Relaxed structures: WCo7

Biaxial strain was applied to WCo7 in the (001) plane. Positive strain is tensile. The atoms and the rest of the lattice relaxed, so that the only stress is the imposed one.

WCo7 (Fm-3m), spin-polarized, relaxed in PBEsol (VASP):
{"group": "Fm-3m", "cell": {"a": 7.032}, "sites": [["Co", "4b", 0, 0, 0.5], ["Co", "24d", 0, 0.25, 0.25], ["W", "4a", 0, 0, 0]]}

WCo7 (Fm-3m), spin-polarized, relaxed in LDA (our DFT code):
{"group": "Fm-3m", "cell": {"a": 6.955}, "sites": [["Co", "4b", 0, 0, 0.5], ["Co", "24d", 0, 0.25, 0.25], ["W", "4a", 0, 0, 0]]}

WCo7 (Fm-3m), -1% biaxial strain in the (001) plane, spin-polarized, relaxed in PBEsol (VASP):
{"group": "I4/mmm", "cell": {"a": 4.923, "c": 7.123}, "sites": [["Co", "2b", 0, 0, 0.5], ["Co", "4c", 0, 0.5, 0], ["Co", "8f", 0.25, 0.25, 0.25], ["W", "2a", 0, 0, 0]]}

WCo7 (Fm-3m), -1% biaxial strain in the (001) plane, spin-polarized, relaxed in LDA (our DFT code):
{"group": "I4/mmm", "cell": {"a": 4.869, "c": 7.042}, "sites": [["Co", "2b", 0, 0, 0.5], ["Co", "4c", 0, 0.5, 0], ["Co", "8f", 0.25, 0.25, 0.25], ["W", "2a", 0, 0, 0]]}

WCo7 (Fm-3m), -1% biaxial strain in the (001) plane, spin-polarized, relaxed in r2SCAN (our DFT code) (doubtful: the result may have an error that comes from the set-up or the analysis):
{"group": "I4/mmm", "cell": {"a": 4.963, "c": 7.192}, "sites": [["Co", "2b", 0, 0, 0.5], ["Co", "4c", 0, 0.5, 0], ["Co", "8f", 0.25, 0.25, 0.25], ["W", "2a", 0, 0, 0]]}

WCo7 (Fm-3m), +1% biaxial strain in the (001) plane, spin-polarized, relaxed in PBEsol (VASP):
{"group": "I4/mmm", "cell": {"a": 5.022, "c": 6.941}, "sites": [["Co", "2b", 0, 0, 0.5], ["Co", "4c", 0, 0.5, 0], ["Co", "8f", 0.25, 0.25, 0.25], ["W", "2a", 0, 0, 0]]}

WCo7 (Fm-3m), +1% biaxial strain in the (001) plane, spin-polarized, relaxed in LDA (our DFT code):
{"group": "I4/mmm", "cell": {"a": 4.967, "c": 6.868}, "sites": [["Co", "2b", 0, 0, 0.5], ["Co", "4c", 0, 0.5, 0], ["Co", "8f", 0.25, 0.25, 0.25], ["W", "2a", 0, 0, 0]]}

WCo7 (Fm-3m), +1% biaxial strain in the (001) plane, spin-polarized, relaxed in r2SCAN (our DFT code):
{"group": "I4/mmm", "cell": {"a": 5.063, "c": 6.986}, "sites": [["Co", "2b", 0, 0, 0.5], ["Co", "4c", 0, 0.5, 0], ["Co", "8f", 0.25, 0.25, 0.25], ["W", "2a", 0, 0, 0]]}

WCo7 (Fm-3m), +2% biaxial strain in the (001) plane, spin-polarized, relaxed in PBEsol (VASP):
{"group": "I4/mmm", "cell": {"a": 5.072, "c": 6.852}, "sites": [["Co", "2b", 0, 0, 0.5], ["Co", "4c", 0, 0.5, 0], ["Co", "8f", 0.25, 0.25, 0.25], ["W", "2a", 0, 0, 0]]}

WCo7 (Fm-3m), +2% biaxial strain in the (001) plane, spin-polarized, relaxed in LDA (our DFT code):
{"group": "I4/mmm", "cell": {"a": 5.016, "c": 6.785}, "sites": [["Co", "2b", 0, 0, 0.5], ["Co", "4c", 0, 0.5, 0], ["Co", "8f", 0.25, 0.25, 0.25], ["W", "2a", 0, 0, 0]]}

WCo7 (Fm-3m), +2% biaxial strain in the (001) plane, spin-polarized, relaxed in r2SCAN (our DFT code):
{"group": "I4/mmm", "cell": {"a": 5.113, "c": 6.886}, "sites": [["Co", "2b", 0, 0, 0.5], ["Co", "4c", 0, 0.5, 0], ["Co", "8f", 0.25, 0.25, 0.25], ["W", "2a", 0, 0, 0]]}

WCo7 (Fm-3m), +2% biaxial strain in the (001) plane, other dimensions held, spin-polarized, relaxed in PBEsol (VASP):
{"group": "I4/mmm", "cell": {"a": 5.072, "c": 7.032}, "sites": [["Co", "2b", 0, 0, 0.5], ["Co", "4c", 0, 0.5, 0], ["Co", "8f", 0.25, 0.25, 0.25], ["W", "2a", 0, 0, 0]]}

WCo7 (Fm-3m), +2% biaxial strain in the (001) plane, other dimensions held, spin-polarized, relaxed in LDA (our DFT code):
{"group": "I4/mmm", "cell": {"a": 5.016, "c": 6.955}, "sites": [["Co", "2b", 0, 0, 0.5], ["Co", "4c", 0, 0.5, 0], ["Co", "8f", 0.25, 0.25, 0.25], ["W", "2a", 0, 0, 0]]}

WCo7 (Fm-3m), +2% biaxial strain in the (001) plane, other dimensions held, spin-polarized, relaxed in r2SCAN (our DFT code) (doubtful):
{"group": "I4/mmm", "cell": {"a": 5.113, "c": 7.089}, "sites": [["Co", "2b", 0, 0, 0.5], ["Co", "4c", 0, 0.5, 0], ["Co", "8f", 0.25, 0.25, 0.25], ["W", "2a", 0, 0, 0]]}
